Crystal record: Bi2Sb2Se3TeS2 (Cm)

Bi2Sb2Se3TeS2 was derived from Bi2Sb2Se3Te3 (Cm; itself made from Bi2Te3 by substitution) by replacing 66.7% of the Te by S in an ordered pattern.

How was it computed?
VASP relaxed the cell in PBE+D3(BJ), with PBE PAW potentials (S, Se, Sb, Te, Bi_d), a 450 eV cutoff, Gaussian smearing of 0.02 eV. That geometry also served for GLLB-SC (GPAW).

Computing times, on virtual CPUs of a shared server
Method | k-points | One run
PBE+D3(BJ) (VASP) | 6×4×6 | not given
GLLB-SC (GPAW) | 6×4×6 | 3.7 min on 4 CPUs
One run is the wall time to compute the 10-atom cell from scratch, at fixed geometry with those k-points, plus any analysis of its bands, orbitals and charges, which differs between methods.

Spin-orbit coupling is left out of the properties listed below, though the crystal holds Bi and Te. The formation energy's elemental references include the S8 molecule.

Where are the atoms?
{"space_group": "Cm (No. 8)", "abc_angstrom": [19.186, 4.08, 7.035], "angles": [90, 97.04, 90], "sites": [["Se", "2a", 0.187, 0, 0.3925], ["Se", "2a", 0.6778, 0, 0.8871], ["Se", "2a", 0.8071, 0, 0.6027], ["Sb", "2a", 0.6055, 0, 0.2069], ["Sb", "2a", 0.0981, 0, 0.6843], ["Te", "2a", 0.0027, 0, 0.9992], ["S", "2a", 0.3265, 0, 0.1165], ["S", "2a", 0.5013, 0, 0.5018], ["Bi", "2a", 0.9016, 0, 0.3132], ["Bi", "2a", 0.3923, 0, 0.7958]]}

What is known of its stability?
At 0 K, the machine-learned potential PET-MAD-S 1.6+D3(BJ) finds it unstable, with imaginary vibration in a supercell of 80 atoms (down to 43i cm⁻¹). Its PBE+D3(BJ) energy of mixing from Bi2Sb2Se3Te3 and Bi2Sb2Se3S3 in the Cm structure is +34 meV/atom.

What does the calculation predict?
Property | Method and value
Band gap (eV) | PBE+D3(BJ) gives 0.06, GLLB-SC gives 0.34
Formation energy (eV/atom) | PBE+D3(BJ) gives −0.293
Volume per atom (Å³) | PBE+D3(BJ) gives 27.33

The PBE+D3(BJ) gap is so narrow that the bands may be crossed or inverted.